Relaxed structures: NaLiSn4As4

In NaLiSn4As4, one Sn atom in 12 (site 1 of 2) was replaced by Ga, In or Sb. All runs used one cell of 30 atoms, in which the atoms and the lattice relaxed.

NaLiSn4As4 (P-1), relaxed in r2SCAN:
{"group": "P-1", "cell": {"a": 3.968, "b": 7.026, "c": 9.211, "alpha": 77.56, "beta": 89.96, "gamma": 90.0}, "sites": [["As", "2i", 0.0002, 0.3909, 0.7855], ["As", "2i", 0.4994, 0.0974, 0.2049], ["Li", "1a", 0, 0, 0], ["Na", "1e", 0.5, 0.5, 0], ["Sn", "2i", 0.0009, 0.7692, 0.6447], ["Sn", "2i", 0.4995, 0.7319, 0.367]]}

NaLiSn4As4 (P-1), relaxed in PBE:
{"group": "P-1", "cell": {"a": 4.033, "b": 7.051, "c": 9.274, "alpha": 76.52, "beta": 89.99, "gamma": 89.99}, "sites": [["As", "2i", 0.0004, 0.3924, 0.7872], ["As", "2i", 0.4995, 0.0919, 0.2022], ["Li", "1a", 0, 0, 0], ["Na", "1e", 0.5, 0.5, 0], ["Sn", "2i", 0.0006, 0.7785, 0.6467], ["Sn", "2i", 0.4995, 0.7209, 0.3691]]}

Ga substituting for Sn (site 1 of 2) in NaLiSn4As4 (P-1), 1 in 12, relaxed in r2SCAN:
30
Lattice="8.0105 -0.0011 0.0289 -0.032 -4.64 -8.9876 -2.0042 10.4302 -0.0018" pbc="T T T"
Li 1.836 -1.103 -8.965
Na 6.039 -1.107 -8.944
Li 4.007 2.296 -8.943
As -0.101 4.666 -7.18
As 0.011 -2.325 -7.131
As 3.951 -2.335 -7.141
As 2.009 1.123 -7.1
As 4.033 4.57 -7.126
As 5.929 1.183 -6.988
Sn -0.029 -0.001 -5.764
Sn 1.91 3.514 -5.829
Sn 3.974 6.907 -5.811
Sn 3.951 -0.102 -5.688
Sn 6.024 3.522 -5.661
Sn -0.029 6.933 -5.747
Sn 0.01 2.381 -3.369
Sn 2.017 5.747 -3.368
Sn 5.979 -1.156 -3.331
Sn 2.042 -1.147 -3.249
Sn 6.011 5.789 -3.244
Ga 4.006 2.333 -2.343
As 2.046 8.047 -1.953
As 6.069 1.139 -1.92
As 1.933 1.186 -1.876
As 0.042 4.632 -1.944
As 5.96 8.151 -1.903
As 3.969 4.697 -1.839
Li 0.005 0.02 -0.03
Na -0.025 6.946 -0.023
Na 2.029 10.335 -0.011

Ga substituting for Sn (site 1 of 2) in NaLiSn4As4 (P-1), 1 in 12, relaxed in PBE:
30
Lattice="8.0947 -0.0003 0.0397 -0.0448 -4.6655 -9.0342 -2.0241 10.528 -0.0254" pbc="T T T"
Li 1.859 -1.111 -9.023
Na 6.091 -1.097 -8.989
Li 4.042 2.334 -8.988
As -0.132 4.738 -7.252
As 0.016 -2.339 -7.204
As 3.971 -2.332 -7.192
As 2.031 1.144 -7.172
As 4.08 4.626 -7.199
As 5.969 1.221 -7.03
Sn 1.916 3.569 -5.903
Sn 4.008 7.001 -5.877
Sn -0.038 0.014 -5.822
Sn -0.04 7.021 -5.787
Sn 3.977 -0.081 -5.707
Sn 6.073 3.582 -5.679
Sn 6.042 -1.18 -3.351
Sn 0.016 2.4 -3.402
Sn 2.036 5.799 -3.406
Sn 2.053 -1.17 -3.242
Sn 6.077 5.85 -3.237
Ga 4.05 2.355 -2.361
As 2.075 8.113 -1.962
As 6.146 1.142 -1.922
As 1.94 1.201 -1.865
As 0.055 4.669 -1.947
As 6.003 8.239 -1.881
As 3.996 4.753 -1.83
Li -0.002 0.032 -0.024
Na -0.027 7.006 -0.032
Na 2.055 10.433 -0.03

In substituting for Sn (site 1 of 2) in NaLiSn4As4 (P-1), 1 in 12, relaxed in r2SCAN:
30
Lattice="8.0968 -0.0095 0.022 -0.0204 -4.3446 -8.9022 -2.0351 10.3769 -0.3157" pbc="T T T"
Na 4.076 -4.26 -8.889
As -0.043 4.99 -7.375
As 4.058 4.862 -7.341
As 2.04 1.383 -7.25
As 0.012 -2.049 -7.062
As 6.047 1.456 -7.142
As 4.005 -1.901 -6.886
Sn 1.953 3.797 -6.019
Sn 4.027 7.213 -5.983
Sn 6.102 3.852 -5.935
Sn -0.045 7.252 -5.908
Sn -0.004 0.334 -5.833
Sn 4.022 0.496 -5.69
Sn 2.021 5.739 -3.532
Sn 0.054 2.222 -3.363
Sn 6.065 5.662 -3.401
Sn 6.145 -1.258 -3.177
Sn 1.942 -1.254 -3.053
In 4.024 2.043 -3.105
As 3.979 4.538 -2.154
As 0.052 4.579 -2.114
As 2.055 8.046 -2.144
As 5.99 7.961 -1.999
As 6.206 1.086 -1.91
As 1.897 1.119 -1.799
Li 3.978 6.857 -0.265
Na 0.021 6.904 -0.217
Li 1.938 3.471 -0.127
Na 6.045 3.473 -0.113
Li -0.011 0.045 -0.043

In substituting for Sn (site 1 of 2) in NaLiSn4As4 (P-1), 1 in 12, relaxed in PBE:
30
Lattice="8.1767 -0.0106 0.0314 -0.0304 -4.4537 -8.9409 -2.057 10.4794 -0.2421" pbc="T T T"
Na 4.108 -4.383 -8.924
As 2.074 1.318 -7.263
As 4.103 4.823 -7.314
As -0.068 4.962 -7.339
As 0.018 -2.145 -7.136
As 6.072 1.401 -7.133
As 4.019 -1.992 -6.944
Sn 1.964 3.743 -5.984
Sn 4.056 7.21 -5.97
Sn -0.014 0.252 -5.859
Sn 6.149 3.794 -5.856
Sn -0.063 7.246 -5.864
Sn 4.044 0.391 -5.643
Sn 2.037 5.811 -3.499
Sn 0.058 2.275 -3.387
Sn 6.124 5.745 -3.335
Sn 6.199 -1.252 -3.233
Sn 1.961 -1.239 -3.082
In 4.063 2.097 -3.032
As 0.06 4.625 -2.059
As 4.003 4.62 -2.066
As 2.078 8.135 -2.091
As 6.289 1.092 -1.896
As 6.03 8.071 -1.926
As 1.889 1.14 -1.768
Li 4.025 6.923 -0.196
Na 0.016 6.973 -0.162
Li 1.986 3.514 -0.1
Na 6.108 3.509 -0.081
Li 8.161 -0.009 0.007

Sb substituting for Sn (site 1 of 2) in NaLiSn4As4 (P-1), 1 in 12, relaxed in r2SCAN:
30
Lattice="8.0291 -0.0095 0.0353 -0.0348 -4.6141 -8.9943 -2.0196 10.4185 -0.0261" pbc="T T T"
Li 1.915 -1.122 -8.971
Na 5.993 -1.132 -8.966
Li 3.976 2.456 -8.909
Li 5.983 5.643 -8.849
As 0.004 -2.322 -7.157
As 3.94 -2.301 -7.087
As 2.018 1.144 -7.129
As 4.014 4.612 -7.104
As -0.083 4.682 -7.124
As 5.931 1.194 -7.036
Sn -0.04 0.017 -5.798
Sn 1.932 3.494 -5.803
Sn 3.967 6.961 -5.788
Sn 3.956 -0.031 -5.693
Sn 6.001 3.508 -5.679
Sn -0.068 6.974 -5.724
Sn 0.012 2.335 -3.354
Sn 6.025 -1.179 -3.305
Sn 2.011 5.766 -3.337
Sn 2.036 -1.172 -3.205
Sb 4.01 2.311 -3.19
Sn 6.018 5.791 -3.205
As 6.045 1.14 -1.919
As 1.972 1.199 -1.86
As 0.033 4.611 -1.939
As 3.959 4.619 -1.859
As 2.06 8.052 -1.92
As 5.959 8.148 -1.842
Na -0.011 6.929 -0.015
Na 2.012 10.396 -0.013

Sb substituting for Sn (site 1 of 2) in NaLiSn4As4 (P-1), 1 in 12, relaxed in PBE:
30
Lattice="8.1031 -0.007 0.0371 -0.0383 -4.6534 -9.0543 -2.0349 10.5148 -0.0309" pbc="T T T"
Li 1.932 -1.128 -9.033
Na 6.045 -1.138 -9.028
Li 4.016 2.486 -8.969
Li 6.042 5.697 -8.901
As 0.02 -2.354 -7.237
As 2.052 1.149 -7.212
As -0.089 4.734 -7.178
As 4.063 4.654 -7.179
As 3.966 -2.313 -7.145
As 5.978 1.214 -7.097
Sn -0.033 0.013 -5.86
Sn 1.958 3.521 -5.86
Sn -0.065 7.043 -5.753
Sn 4.012 7.033 -5.848
Sn 3.993 -0.023 -5.725
Sn 6.054 3.544 -5.71
Sn 0.012 2.355 -3.383
Sn 2.027 5.821 -3.369
Sn 6.08 -1.188 -3.336
Sn 2.046 -1.178 -3.203
Sb 4.04 2.338 -3.207
Sn 6.064 5.852 -3.204
As 6.102 1.151 -1.927
As 0.041 4.65 -1.942
As 2.091 8.122 -1.924
As 1.981 1.225 -1.848
As 3.976 4.666 -1.849
As 5.999 8.238 -1.824
Na -0.009 6.997 -0.018
Na 2.034 10.492 -0.018
